Monoclinic ScSb3SeTe5 from first principles

This crystal was built from InSb3SeTe5 (Pm; itself made from Sb2Te3 by substitution) by replacing In by Sc.

Method
The geometry is from PBE+D3(BJ) (GPAW, 550 eV cutoff) under symmetry constraints. Single-point runs followed with the hybrid HSE06 (VASP). Values from the machine-learned potential PET-OMat-S+D3(BJ) follow a separate relaxation.

Computing times, on virtual CPUs of a shared server
Method | k-points | One run
PBE+D3(BJ) (GPAW) | 4×6×3 | 4.8 min on 2 CPUs
HSE06 (VASP) | 2×4×2 | not given
PET-OMat-S+D3(BJ) | n/a | under 1 s on 1 CPU
One run is the wall time to compute the 10-atom cell from scratch, at fixed geometry with those k-points, plus any analysis of its bands, orbitals and charges, which differs between methods.

The HSE06 k-mesh misses a band edge, which was reached by a step of 0.13 eV along the PBE+D3(BJ) bands. Spin-orbit coupling is left out of the properties listed below, though the crystal holds Te. In PBE+D3(BJ), the conduction edge lies off the points of symmetry and was only roughly located, which at times puts the electron mass 10% or more off.

Structure
The crystal is monoclinic (Pm). Its primitive cell in fractional coordinates:
a, b, c = 7.252, 4.159, 10.193 Å; α, β, γ = 90°, 103.76°, 90°
Se 0.9783 0 0.9875
Sc 0.6273 0 0.8232
Sb 0.4 0 0.2026
Sb 0.0864 0.5 0.801
Sb 0.8933 0.5 0.1754
Te 0.7925 0 0.3572
Te 0.2332 0 0.6494
Te 0.286 0.5 0.3709
Te 0.7003 0.5 0.6438
Te 0.5027 0.5 0.9889

Properties
Property | Method and value
Band gap (eV) | PBE+D3(BJ) gives 0.40, HSE06 gives 0.72
Formation energy (eV/atom) | PBE+D3(BJ) gives −0.432, PET-OMat-S+D3(BJ) gives −0.437
Volume per atom (Å³) | PBE+D3(BJ) gives 29.86, PET-OMat-S+D3(BJ) gives 30.27
Bulk modulus (GPa) | PET-OMat-S+D3(BJ) gives 34
Harmonic-mean electron mass (m_e) | PBE+D3(BJ) gives 0.235

In PBE+D3(BJ) the gap is indirect. mBJ in the program VASP has no result, as it failed a test of convergence.

Stability
At 0 K, PET-OMat-S+D3(BJ) finds no imaginary vibration in a supercell of 80 atoms.